Relaxed structures: Ba3Sn2O7

In Ba3Sn2O7, one Sn atom in 4 was replaced by In, Pb or Bi. All runs used one cell of 24 atoms, in which the atoms and the lattice relaxed.

Ba3Sn2O7 (I4/mmm), relaxed in r2SCAN:
{"group": "I4/mmm", "cell": {"a": 4.148, "c": 21.561}, "sites": [["Ba", "2a", 0, 0, 0], ["Ba", "4e", 0, 0, 0.1853], ["O", "2b", 0, 0, 0.5], ["O", "4e", 0, 0, 0.3083], ["O", "8g", 0, 0.5, 0.0952], ["Sn", "4e", 0, 0, 0.4038]]}

Ba3Sn2O7 (I4/mmm), relaxed in PBEsol:
{"group": "I4/mmm", "cell": {"a": 4.14, "c": 21.386}, "sites": [["Ba", "2a", 0, 0, 0], ["Ba", "4e", 0, 0, 0.1852], ["O", "2b", 0, 0, 0.5], ["O", "4e", 0, 0, 0.3069], ["O", "8g", 0, 0.5, 0.0955], ["Sn", "4e", 0, 0, 0.4032]]}

Ba3Sn2O7 (I4/mmm), relaxed in HSE06:
{"group": "I4/mmm", "cell": {"a": 4.14, "c": 21.496}, "sites": [["Ba", "2a", 0, 0, 0], ["Ba", "4e", 0, 0, 0.1851], ["O", "2b", 0, 0, 0.5], ["O", "4e", 0, 0, 0.3084], ["O", "8g", 0, 0.5, 0.0952], ["Sn", "4e", 0, 0, 0.4037]]}

In substituting for Sn in Ba3Sn2O7 (I4/mmm), 1 in 4, spin-polarized, relaxed in r2SCAN:
24
Lattice="-4.1752 4.1752 0 -4.1754 -4.1754 0 2.0877 2.0877 10.8102" pbc="T T T"
O -2.088 2.088 0.026
O -2.088 -2.088 0.071
O -4.181 -2.087 2.079
Sn -2.088 -2.088 2.093
O -6.262 -0.006 2.079
O -2.088 0.005 2.079
O -4.17 2.087 2.079
Sn -2.088 2.088 2.089
Ba -4.175 0 4.004
Ba 0 0 3.999
O -2.088 -2.088 4.139
O -2.088 2.088 4.143
O -4.175 0 6.629
O 0 0 6.56
Ba -2.088 -2.088 6.825
Ba -2.088 2.088 6.824
Sn -4.175 0 8.71
In 0 0 8.719
O -2.136 0 8.751
O -4.175 2.04 8.751
O 0 2.136 8.751
O -2.04 4.175 8.751
Ba -2.088 -2.088 10.787
Ba -2.088 2.088 10.785

In substituting for Sn in Ba3Sn2O7 (I4/mmm), 1 in 4, spin-polarized, relaxed in PBEsol:
24
Lattice="-4.166 4.166 0 -4.1656 -4.1656 0 2.0828 2.0828 10.7177" pbc="T T T"
O -2.083 2.083 0.027
O -2.083 -2.083 0.064
O -4.171 -2.081 2.069
Sn -2.083 -2.083 2.087
O -6.247 -0.005 2.069
O -2.085 0.005 2.069
O -4.161 2.082 2.069
Sn -2.083 2.083 2.086
Ba -4.166 0 3.967
Ba 0 0 3.963
O -2.083 -2.083 4.135
O -2.083 2.083 4.14
O -4.166 0 6.542
O 0 0 6.478
Ba -2.083 -2.083 6.766
Ba -2.083 2.083 6.765
Sn -4.166 0 8.623
In 0 0 8.623
O -2.128 0 8.673
O -4.166 2.038 8.673
O 0 2.128 8.673
O -2.038 4.166 8.673
Ba -2.083 -2.083 10.692
Ba -2.083 2.083 10.689

Pb substituting for Sn in Ba3Sn2O7 (I4/mmm), 1 in 4, relaxed in r2SCAN:
24
Lattice="-4.1901 4.1901 0 -4.1903 -4.1903 0 2.0951 2.0951 10.81" pbc="T T T"
Ba -4.19 0 0.023
Ba 0 0 0.019
O -2.095 2.095 0.019
O -2.095 -2.095 0.062
O -4.19 -2.094 2.071
Sn -2.095 -2.095 2.111
O -6.284 0 2.071
O -2.096 0 2.071
O -4.19 2.094 2.071
Sn -2.095 2.095 2.085
Ba -4.19 0 4.001
Ba 0 0 3.969
O -2.095 2.095 4.141
O -2.095 -2.095 4.156
O -4.19 0 6.649
O 0 0 6.57
Ba -2.095 -2.095 6.795
Ba -2.095 2.095 6.788
Sn -4.19 0 8.725
O -2.147 0 8.746
Pb 0 0 8.718
O -4.19 2.044 8.746
O 0 2.147 8.746
O -2.044 4.19 8.746

Pb substituting for Sn in Ba3Sn2O7 (I4/mmm), 1 in 4, relaxed in PBEsol:
24
Lattice="-4.1817 4.1817 0 -4.1819 -4.1819 0 2.0909 2.0909 10.7194" pbc="T T T"
Ba -4.182 0 0.024
Ba 0 0 0.019
O -2.091 2.091 0.018
O -2.091 -2.091 0.06
O -4.182 -2.09 2.062
Sn -2.091 -2.091 2.107
O -6.272 0 2.062
O -2.092 0 2.062
O -4.182 2.09 2.062
Sn -2.091 2.091 2.081
Ba 0 0 3.934
Ba -4.182 0 3.967
O -2.091 2.091 4.138
O -2.091 -2.091 4.153
O 0 0 6.484
O -4.182 0 6.562
Ba -2.091 -2.091 6.739
Ba -2.091 2.091 6.732
Sn -4.182 0 8.638
Pb 0 0 8.63
O -2.141 0 8.665
O -4.182 2.041 8.665
O 0 2.141 8.665
O -2.041 4.182 8.665

Pb substituting for Sn in Ba3Sn2O7 (I4/mmm), 1 in 4, relaxed in HSE06:
24
Lattice="-4.1799 4.1799 0 -4.1801 -4.1801 0 2.09 2.09 10.7707" pbc="T T T"
Ba -4.18 0 0.023
Ba 0 0 0.019
O -2.09 2.09 0.019
O -2.09 -2.09 0.056
O -4.18 -2.089 2.064
Sn -2.09 -2.09 2.103
O -6.269 0 2.064
O -2.091 0 2.064
O -4.18 2.089 2.064
Sn -2.09 2.09 2.079
Ba -4.18 0 3.983
Ba 0 0 3.953
O -2.09 -2.09 4.139
O -2.09 2.09 4.126
O -4.18 0 6.624
O 0 0 6.556
Ba -2.09 -2.09 6.773
Ba -2.09 2.09 6.767
Sn -4.18 0 8.691
O -2.137 0 8.714
Pb 0 0 8.685
O -4.18 2.043 8.714
O 0 2.137 8.714
O -2.043 4.18 8.714

Bi substituting for Sn in Ba3Sn2O7 (I4/mmm), 1 in 4, spin-polarized, relaxed in r2SCAN:
24
Lattice="-4.2081 4.2081 0 -4.2086 -4.2086 0 2.1043 2.1043 10.8664" pbc="T T T"
Ba 0 0 0.05
O -2.104 2.104 0.033
O -2.104 -2.104 0.104
Ba -4.208 0 0.056
O -4.21 -2.103 2.089
Sn -2.104 -2.104 2.144
O -6.311 -0.002 2.089
O -2.106 0.002 2.089
O -4.206 2.102 2.089
Sn -2.104 2.104 2.104
Ba -4.208 0 4.015
Ba 0 0 3.971
O -2.104 -2.104 4.184
O -2.104 2.104 4.165
O 0 0 6.564
O -4.208 0 6.662
Ba -2.104 -2.104 6.804
Ba -2.104 2.104 6.792
Sn -4.208 0 8.759
O -2.168 -0.001 8.786
Bi 0 0 8.758
O -4.209 2.04 8.786
O 0.001 2.168 8.786
O -2.04 4.209 8.786

Bi substituting for Sn in Ba3Sn2O7 (I4/mmm), 1 in 4, spin-polarized, relaxed in PBEsol:
24
Lattice="-4.1991 4.1991 0 -4.1996 -4.1996 0 2.0998 2.0998 10.772" pbc="T T T"
O -2.1 2.1 0.03
O -2.1 -2.1 0.097
Ba -4.199 0 0.059
Ba 0 0 0.051
O -4.201 -2.098 2.076
Sn -2.1 -2.1 2.139
O -6.298 -0.002 2.076
O -2.101 0.001 2.076
O -4.198 2.098 2.076
Sn -2.1 2.1 2.1
Ba 0 0 3.935
Ba -4.199 0 3.98
O -2.1 -2.1 4.181
O -2.1 2.1 4.161
O 0 0 6.481
O -4.199 0 6.574
Ba -2.1 -2.1 6.748
Ba -2.1 2.1 6.735
Sn -4.199 0 8.669
O -2.159 -0.001 8.702
Bi 0 0 8.669
O -4.2 2.04 8.702
O 0.001 2.159 8.702
O -2.04 4.2 8.702

Bi substituting for Sn in Ba3Sn2O7 (I4/mmm), 1 in 4, spin-polarized, relaxed in HSE06:
24
Lattice="-4.1991 4.1991 0 -4.1996 -4.1996 0 2.0998 2.0998 10.8332" pbc="T T T"
O -2.1 2.1 0.035
O -2.1 -2.1 0.102
Ba -4.199 0 0.06
Ba 0 0 0.053
O -4.202 -2.099 2.086
Sn -2.1 -2.1 2.138
O -6.298 -0.003 2.086
O -2.101 0.002 2.086
O -4.197 2.098 2.086
Sn -2.1 2.1 2.101
Ba -4.199 0 4
Ba 0 0 3.957
O -2.1 -2.1 4.17
O -2.1 2.1 4.153
O -4.199 0 6.638
O 0 0 6.552
Ba -2.1 -2.1 6.783
Ba -2.1 2.1 6.771
Sn -4.199 0 8.728
Bi 0 0 8.728
O -2.159 -0.001 8.755
O -4.2 2.04 8.755
O 0.001 2.159 8.755
O -2.04 4.2 8.755
